Trigonal Ge3Sn3N8 from first principles

This crystal was modelled from Ge3Si3N8 (R-3m; itself made from Ge3N4 by substitution) by replacing Si by Sn.

Structure relaxed by PBEsol in the program ABINIT. Also run on that structure: LAK (VASP). Relaxed separately: the machine-learned potential SevenNet-l3i5.

Computing times, on virtual CPUs of a shared server
Method | k-points | One run
PBEsol (ABINIT) | 5×5×5 | 5.2 min on 16 CPUs
LAK (VASP) | 5×5×5 | not given
SevenNet-l3i5 | n/a | 1 s on 1 CPU
One run is the wall time to compute the 14-atom cell from scratch, at fixed geometry with those k-points, plus any analysis of its bands, orbitals and charges, which differs between methods.

The crystal is trigonal (R-3m). Its primitive cell in extended XYZ format, in Å:
14
Lattice="4.9954 1.7696 3.065 4.9954 -3.5392 0 4.9954 1.7696 -3.065" pbc="T T T"
N 3.705 0 0
N 8.795 1.852 0
N 8.795 -0.926 -1.604
N 8.795 -0.926 1.604
N 6.192 0.926 1.604
N 6.192 0.926 -1.604
N 11.281 0 0
N 6.192 -1.852 0
Sn 2.498 0.885 1.533
Sn 2.498 0.885 -1.533
Sn 2.498 -1.77 0
Ge 0 0 0
Ge 9.403 0 0
Ge 5.583 0 0

Sn has 6 N at 2.14 to 2.16 Å.

Band gap (eV): LAK gives 1.23
Formation energy (eV/atom): PBEsol gives 0.054, SevenNet-l3i5 gives 0.157
Volume per atom (Å³): PBEsol gives 11.61, SevenNet-l3i5 gives 12.00
Bulk modulus (GPa): SevenNet-l3i5 gives 180

Local-orbital PBEsol in the program CP2K disagrees on the band gap, giving 0.52 eV.

At 0 K, SevenNet-l3i5 finds no imaginary vibration at the zone centre. In PBEsol it is unstable against its elements.